CoZnO2 (P1)

CoZnO2 was built from MnZnO2 (Cm; itself made from ZnO by substitution) by replacing Mn by Co.

We optimised the atoms and lattice with plane-wave PBE. We then ran r2SCAN+rVV10 on the result. For comparison we relaxed it with the machine-learned potential CHGNet 0.3.0.

Computing times, on virtual CPUs of a shared Intel Xeon (Granite Rapids) server
Method | k-points | One run
PBE | 6×6×5 | 1.9 min on 16 CPUs
r2SCAN+rVV10 | 6×6×5 | 3.8 min on 6 CPUs
HSE06 | 3×3×3 | 5.7 min on 6 CPUs
CHGNet 0.3.0 | n/a | under 1 s on 1 CPU
One run is the wall time to compute the 16-atom cell from scratch, at fixed geometry with those k-points, plus any analysis of its bands, orbitals and charges, which differs between methods.

To within 0.02 Å, the relaxed crystal has the higher symmetry Cm. In a test of crystals so near a higher symmetry, about one in twenty had stopped over 1 meV per atom short of its minimum. Bulk CoZnO2 was computed with one antiparallel order, which can lower its symmetry. At its relaxed geometry under PBE, the parallel order ends about 55 meV per magnetic atom higher, and no other order was tried.

The crystal is triclinic (P1). Its 16-atom cell in extended XYZ format, in Å:
16
Lattice="2.656 -0.0037 -4.9888 5.9776 -1.619 0.0212 0.0033 -6.4639 -0.0031" pbc="T T T"
O 2.768 -4.847 -3.861
O 4.647 -6.471 -1.782
O 1.466 -6.462 -1.368
O 5.995 -4.854 -4.22
O 2.766 -1.615 -3.859
O 4.645 -3.239 -1.781
O 1.464 -3.23 -1.366
O 5.993 -1.622 -4.218
Co 4.513 -4.852 -2.913
Co 1.795 -3.24 -3.334
Co 4.512 -1.62 -2.911
Co 1.793 -0.008 -3.332
Zn 6.41 -6.465 -0.837
Zn 3.209 -6.465 -0.391
Zn 6.408 -3.233 -0.836
Zn 3.207 -3.233 -0.389

Band gap (eV): PBE gives 0.00, r2SCAN+rVV10 gives 0.11
Formation energy (eV/atom): PBE gives −1.015
Volume per atom (Å³): PBE gives 12.07, CHGNet 0.3.0 gives 12.36
Bulk modulus (GPa): CHGNet 0.3.0 gives 97

It has no band gap in PBE. The force field rigid-ion Morse disagrees on the bulk modulus, giving 133 GPa.

A sample of this composition has been made, with a cell that fits Fm-3m (Baranov et al., 2011).

At 0 K, CHGNet 0.3.0 finds no imaginary vibration at the zone centre.